Relaxed structures: Hg3Zn2Te5

Films of Hg3Zn2Te5 with (11-20) faces were cut to different thicknesses. Each has the bulk's composition, and bare surfaces. Indices refer to the conventional cell of the ordered crystal (R3m). On the cubic axes of the simpler crystal in which Zn and Hg aren't told apart, (11-20) is of the type {110}. The in-plane lattice was held at the bulk's, and all atoms relaxed.

Hg3Zn2Te5 (R3m), relaxed in HSE06:
{"group": "R3m", "cell": {"a": 4.524, "c": 55.461}, "sites": [["Hg", "3a", 0, 0, 0.2011], ["Hg", "3a", 0, 0, 0.7981], ["Hg", "3a", 0, 0, 0.9995], ["Te", "3a", 0, 0, 0.1503], ["Te", "3a", 0, 0, 0.3516], ["Te", "3a", 0, 0, 0.5531], ["Te", "3a", 0, 0, 0.7471], ["Te", "3a", 0, 0, 0.9486], ["Zn", "3a", 0, 0, 0.3996], ["Zn", "3a", 0, 0, 0.6011]]}

Hg3Zn2Te5 (R3m), relaxed in PBEsol:
{"group": "R3m", "cell": {"a": 4.477, "c": 54.947}, "sites": [["Hg", "3a", 0, 0, 0.0006], ["Hg", "3a", 0, 0, 0.2022], ["Hg", "3a", 0, 0, 0.7989], ["Te", "3a", 0, 0, 0.0516], ["Te", "3a", 0, 0, 0.2532], ["Te", "3a", 0, 0, 0.4466], ["Te", "3a", 0, 0, 0.6482], ["Te", "3a", 0, 0, 0.8497], ["Zn", "3a", 0, 0, 0.3988], ["Zn", "3a", 0, 0, 0.6004]]}

Hg3Zn2Te5 (R3m), relaxed in r2SCAN:
{"group": "R3m", "cell": {"a": 4.513, "c": 55.5}, "sites": [["Hg", "3a", 0, 0, 0.0006], ["Hg", "3a", 0, 0, 0.2022], ["Hg", "3a", 0, 0, 0.7989], ["Te", "3a", 0, 0, 0.0515], ["Te", "3a", 0, 0, 0.2532], ["Te", "3a", 0, 0, 0.4465], ["Te", "3a", 0, 0, 0.6481], ["Te", "3a", 0, 0, 0.8496], ["Zn", "3a", 0, 0, 0.3988], ["Zn", "3a", 0, 0, 0.6005]]}

Hg3Zn2Te5 (R3m), relaxed in r2SCAN+D4:
{"group": "R3m", "cell": {"a": 4.492, "c": 55.284}, "sites": [["Hg", "3a", 0, 0, 0.201], ["Hg", "3a", 0, 0, 0.7977], ["Hg", "3a", 0, 0, 0.9993], ["Te", "3a", 0, 0, 0.1504], ["Te", "3a", 0, 0, 0.3519], ["Te", "3a", 0, 0, 0.5536], ["Te", "3a", 0, 0, 0.7468], ["Te", "3a", 0, 0, 0.9485], ["Zn", "3a", 0, 0, 0.3996], ["Zn", "3a", 0, 0, 0.6012]]}

The (11-20) surface of Hg3Zn2Te5 (R3m), 4.5 Å film, relaxed in HSE06:
20
Lattice="18.6683 -0.0037 0 -1.095 7.7597 0 0 0 15.2383" pbc="T T F"
Te 17.329 1.302 6.183
Te 9.695 2.915 6.158
Te 5.225 7.461 6.19
Te 2.137 4.443 6.395
Te 13.15 6.038 6.397
Hg 7.223 2.149 7.195
Zn 2.927 6.796 7.249
Zn 15.038 0.63 7.25
Hg -0.403 3.692 7.278
Hg 10.606 5.294 7.292
Hg 11.153 1.414 7.946
Zn 3.475 2.916 7.989
Zn 14.49 4.51 7.988
Hg 6.676 6.028 8.043
Hg -0.95 7.572 7.961
Te 2.684 0.563 8.843
Te 13.697 2.158 8.841
Te 5.772 3.582 9.048
Te 16.782 5.182 9.055
Te 9.147 6.795 9.081

The (11-20) surface of Hg3Zn2Te5 (R3m), 4.5 Å film, relaxed in PBEsol:
20
Lattice="18.4996 0.0006 0 -1.0833 7.6766 0 0 0 15.2383" pbc="T T F"
Te 17.165 1.283 6.177
Te 9.601 2.893 6.15
Te 5.165 7.373 6.184
Te 2.125 4.404 6.396
Te 13.042 5.985 6.401
Hg 7.154 2.123 7.198
Zn 14.908 0.631 7.261
Hg -0.395 3.644 7.283
Hg 10.516 5.244 7.304
Zn 2.904 6.726 7.263
Hg 11.058 1.406 7.935
Zn 3.445 2.888 7.976
Zn 14.367 4.469 7.977
Hg 6.613 5.961 8.041
Hg -0.936 7.482 7.956
Te 2.666 0.565 8.842
Te 13.584 2.147 8.838
Te 5.707 3.534 9.054
Te 16.623 5.121 9.061
Te 9.06 6.731 9.088

The (11-20) surface of Hg3Zn2Te5 (R3m), 4.5 Å film, relaxed in r2SCAN:
20
Lattice="18.6853 0.0054 0 -1.0922 7.7396 0 0 0 15.2383" pbc="T T F"
Te 9.694 2.924 6.139
Te 17.331 1.306 6.167
Te 5.218 7.435 6.176
Te 2.149 4.436 6.413
Te 13.175 6.036 6.415
Hg 7.229 2.141 7.199
Zn 15.063 0.639 7.251
Hg -0.4 3.675 7.294
Hg 10.621 5.289 7.312
Zn 2.942 6.779 7.252
Hg 11.167 1.419 7.926
Hg -0.946 7.544 7.944
Zn 3.488 2.909 7.986
Zn 14.516 4.509 7.987
Hg 6.683 6.01 8.039
Te 2.695 0.566 8.825
Te 13.721 2.166 8.823
Te 5.764 3.565 9.062
Te 16.784 5.176 9.072
Te 9.148 6.794 9.1

The (11-20) surface of Hg3Zn2Te5 (R3m), 6.7 Å film, relaxed in HSE06:
30
Lattice="18.6683 -0.0037 0 -1.095 7.7597 0 0 0 17.4766" pbc="T T F"
Te 17.455 1.118 6.237
Te 9.916 2.711 6.214
Te 5.287 7.322 6.227
Te 2.308 4.329 6.438
Te 13.308 5.919 6.442
Hg 7.302 2.099 6.863
Hg -0.323 3.646 6.915
Hg 10.664 5.278 6.946
Zn 2.87 6.808 7.049
Zn 15.029 0.623 7.051
Hg 18.413 0.197 8.738
Te 2.646 0.564 8.738
Hg 10.804 1.785 8.738
Te 13.71 2.142 8.738
Zn 3.173 3.266 8.738
Te 5.835 3.574 8.738
Zn 14.177 4.857 8.738
Te 16.837 5.145 8.738
Hg 6.214 6.417 8.738
Te 9.103 6.744 8.738
Zn 15.029 0.623 10.426
Zn 2.87 6.808 10.427
Hg 10.664 5.278 10.531
Hg 7.302 2.099 10.613
Hg -0.323 3.646 10.562
Te 2.308 4.329 11.038
Te 13.308 5.919 11.035
Te 17.455 1.118 11.24
Te 5.287 7.322 11.25
Te 9.916 2.711 11.263

The (11-20) surface of Hg3Zn2Te5 (R3m), 6.7 Å film, relaxed in PBEsol:
30
Lattice="18.4996 0.0006 0 -1.0833 7.6766 0 0 0 17.4766" pbc="T T F"
Te 17.29 1.097 6.242
Te 9.84 2.68 6.22
Te 5.221 7.234 6.231
Te 2.31 4.282 6.461
Te 13.201 5.866 6.466
Hg 7.25 2.065 6.896
Hg -0.304 3.593 6.959
Hg 10.571 5.227 6.997
Zn 14.908 0.618 7.109
Zn 2.85 6.73 7.109
Hg 18.235 0.208 8.738
Te 2.606 0.577 8.738
Hg 10.71 1.791 8.738
Te 13.585 2.147 8.738
Zn 3.14 3.235 8.738
Te 5.769 3.533 8.738
Zn 14.04 4.822 8.738
Te 16.668 5.096 8.738
Hg 6.124 6.356 8.738
Te 8.987 6.695 8.738
Zn 14.908 0.618 10.368
Zn 2.85 6.73 10.368
Hg -0.304 3.593 10.517
Hg 10.571 5.227 10.48
Hg 7.25 2.065 10.581
Te 2.31 4.282 11.016
Te 13.201 5.866 11.01
Te 17.29 1.097 11.234
Te 5.221 7.234 11.246
Te 9.84 2.68 11.257

The (11-20) surface of Hg3Zn2Te5 (R3m), 6.7 Å film, relaxed in r2SCAN:
30
Lattice="18.6853 0.0054 0 -1.0922 7.7396 0 0 0 17.4766" pbc="T T F"
Te 17.455 1.12 6.221
Te 9.939 2.707 6.197
Te 5.266 7.306 6.208
Te 2.332 4.316 6.454
Te 13.337 5.915 6.459
Hg 7.328 2.09 6.876
Hg -0.303 3.626 6.94
Hg 10.687 5.275 6.978
Zn 15.058 0.623 7.084
Zn 2.88 6.782 7.081
Hg 18.399 0.232 8.738
Te 2.644 0.563 8.738
Hg 10.794 1.807 8.738
Te 13.73 2.145 8.738
Zn 3.191 3.246 8.738
Te 5.836 3.567 8.738
Zn 14.201 4.845 8.738
Te 16.844 5.144 8.738
Hg 6.166 6.433 8.738
Te 9.078 6.738 8.738
Zn 15.058 0.623 10.393
Zn 2.88 6.782 10.395
Hg -0.303 3.626 10.536
Hg 10.687 5.275 10.498
Hg 7.328 2.09 10.601
Te 2.332 4.316 11.023
Te 13.337 5.915 11.018
Te 17.455 1.12 11.256
Te 9.939 2.707 11.28
Te 5.266 7.306 11.269

The (11-20) surface of Hg3Zn2Te5 (R3m), 9.0 Å film, relaxed in HSE06:
40
Lattice="18.6683 -0.0037 0 -1.095 7.7597 0 0 0 19.715" pbc="T T F"
Te 17.425 1.177 6.128
Te 9.817 2.777 6.086
Te 5.267 7.383 6.103
Te 2.268 4.332 6.441
Te 13.318 5.901 6.448
Hg 7.264 2.11 6.98
Zn 15.091 0.578 7.139
Hg -0.348 3.634 7.058
Hg 10.697 5.226 7.071
Zn 2.944 6.769 7.127
Hg 10.966 1.588 8.32
Hg 6.46 6.249 8.343
Hg 18.614 0.049 8.388
Zn 3.205 3.208 8.634
Zn 14.226 4.772 8.649
Te 2.731 0.515 8.813
Te 13.748 2.08 8.807
Te 5.845 3.543 8.877
Te 16.865 5.109 8.893
Te 9.21 6.678 8.891
Te 17.412 1.23 10.822
Te 9.757 2.798 10.824
Te 5.298 7.422 10.838
Te 2.184 4.395 10.902
Te 13.2 5.96 10.908
Zn 14.773 0.892 11.066
Zn 2.658 7.088 11.081
Hg 18.066 3.929 11.327
Hg 7.008 2.37 11.372
Hg 10.418 5.468 11.395
Hg 11.245 1.347 12.644
Zn 3.492 2.889 12.588
Zn 14.544 4.458 12.576
Hg 6.717 5.99 12.735
Hg -0.895 7.514 12.657
Te 2.816 0.452 13.274
Te 13.866 2.021 13.267
Te 5.815 3.503 13.612
Te 16.877 5.056 13.587
Te 9.27 6.657 13.629

The (11-20) surface of Hg3Zn2Te5 (R3m), 9.0 Å film, relaxed in PBEsol:
40
Lattice="18.4996 0.0006 0 -1.0833 7.6766 0 0 0 19.715" pbc="T T F"
Te 17.255 1.162 6.141
Te 9.737 2.741 6.107
Te 5.209 7.291 6.116
Te 2.267 4.28 6.484
Te 13.223 5.843 6.491
Hg 7.211 2.072 7.017
Hg -0.333 3.58 7.11
Hg 10.618 5.161 7.123
Zn 14.968 0.576 7.195
Zn 2.932 6.69 7.181
Hg 18.437 0.07 8.406
Hg 10.856 1.606 8.373
Hg 6.378 6.193 8.373
Zn 3.167 3.172 8.667
Zn 14.096 4.73 8.681
Te 2.706 0.516 8.829
Te 13.628 2.076 8.827
Te 5.779 3.497 8.897
Te 16.705 5.063 8.917
Te 9.116 6.614 8.911
Te 17.246 1.225 10.798
Te 9.657 2.775 10.804
Te 5.237 7.335 10.818
Te 2.165 4.354 10.886
Te 13.087 5.915 10.888
Zn 14.637 0.892 11.034
Zn 2.625 7.01 11.048
Hg 6.92 2.354 11.342
Hg 17.895 3.908 11.309
Hg 10.315 5.444 11.342
Zn 3.473 2.852 12.534
Zn 14.426 4.415 12.52
Hg 11.16 1.323 12.592
Hg -0.874 7.418 12.605
Hg 6.669 5.91 12.698
Te 2.809 0.442 13.231
Te 13.764 2.005 13.224
Te 5.75 3.453 13.599
Te 16.713 5.001 13.574
Te 9.195 6.58 13.608

The (11-20) surface of Hg3Zn2Te5 (R3m), 9.0 Å film, relaxed in r2SCAN:
40
Lattice="18.6853 0.0054 0 -1.0922 7.7396 0 0 0 19.715" pbc="T T F"
Te 17.418 1.195 6.103
Te 9.795 2.811 6.057
Te 5.239 7.391 6.068
Te 2.277 4.327 6.471
Te 13.343 5.894 6.481
Hg 7.259 2.116 7.025
Hg -0.344 3.619 7.108
Hg 10.718 5.222 7.141
Zn 2.962 6.751 7.15
Zn 15.126 0.578 7.163
Hg 11.006 1.53 8.195
Hg 6.497 6.211 8.244
Hg 18.647 0.04 8.33
Zn 3.219 3.21 8.65
Zn 14.245 4.763 8.669
Te 2.74 0.523 8.809
Te 13.763 2.08 8.799
Te 5.839 3.547 8.928
Te 16.868 5.106 8.935
Te 9.203 6.67 8.947
Te 17.414 1.237 10.78
Te 9.749 2.8 10.768
Te 5.293 7.416 10.787
Te 2.194 4.393 10.906
Te 13.217 5.95 10.916
Zn 14.791 0.893 11.046
Zn 2.673 7.079 11.065
Hg 18.101 3.909 11.385
Hg 7.043 2.342 11.471
Hg 10.46 5.399 11.52
Hg 11.264 1.352 12.574
Zn 3.508 2.881 12.565
Zn 14.58 4.448 12.552
Hg -0.89 7.489 12.607
Hg 6.713 5.986 12.69
Te 2.823 0.457 13.244
Te 13.889 2.024 13.234
Te 5.785 3.521 13.647
Te 16.872 5.065 13.612
Te 9.248 6.681 13.658

The (11-20) surface of Hg3Zn2Te5 (R3m), 9.0 Å film, relaxed in r2SCAN+D4:
40
Lattice="18.6167 0.0084 0 -1.0869 7.7025 0 0 0 19.715" pbc="T T F"
Te 17.352 1.197 6.097
Te 9.76 2.799 6.057
Te 5.224 7.356 6.064
Te 2.273 4.297 6.473
Te 13.298 5.861 6.483
Hg 7.234 2.111 7.039
Hg -0.344 3.607 7.126
Zn 15.072 0.577 7.168
Hg 10.679 5.201 7.157
Zn 2.956 6.715 7.154
Hg 10.965 1.532 8.203
Hg 6.469 6.188 8.247
Hg 18.58 0.044 8.318
Zn 3.204 3.188 8.654
Zn 14.193 4.741 8.671
Te 2.73 0.516 8.813
Te 13.714 2.072 8.806
Te 5.816 3.53 8.941
Te 16.807 5.088 8.952
Te 9.168 6.641 8.961
Te 17.35 1.237 10.763
Te 9.711 2.79 10.753
Te 5.272 7.381 10.774
Te 2.187 4.367 10.902
Te 13.17 5.923 10.909
Zn 14.737 0.89 11.044
Zn 2.661 7.039 11.061
Hg 18.036 3.896 11.397
Hg 7.013 2.336 11.468
Hg 10.421 5.384 11.512
Zn 14.528 4.429 12.547
Hg 11.222 1.349 12.558
Zn 3.5 2.864 12.561
Hg -0.888 7.458 12.589
Hg 6.69 5.962 12.676
Te 2.817 0.446 13.242
Te 13.842 2.01 13.232
Te 16.809 5.049 13.618
Te 5.767 3.505 13.651
Te 9.217 6.65 13.658
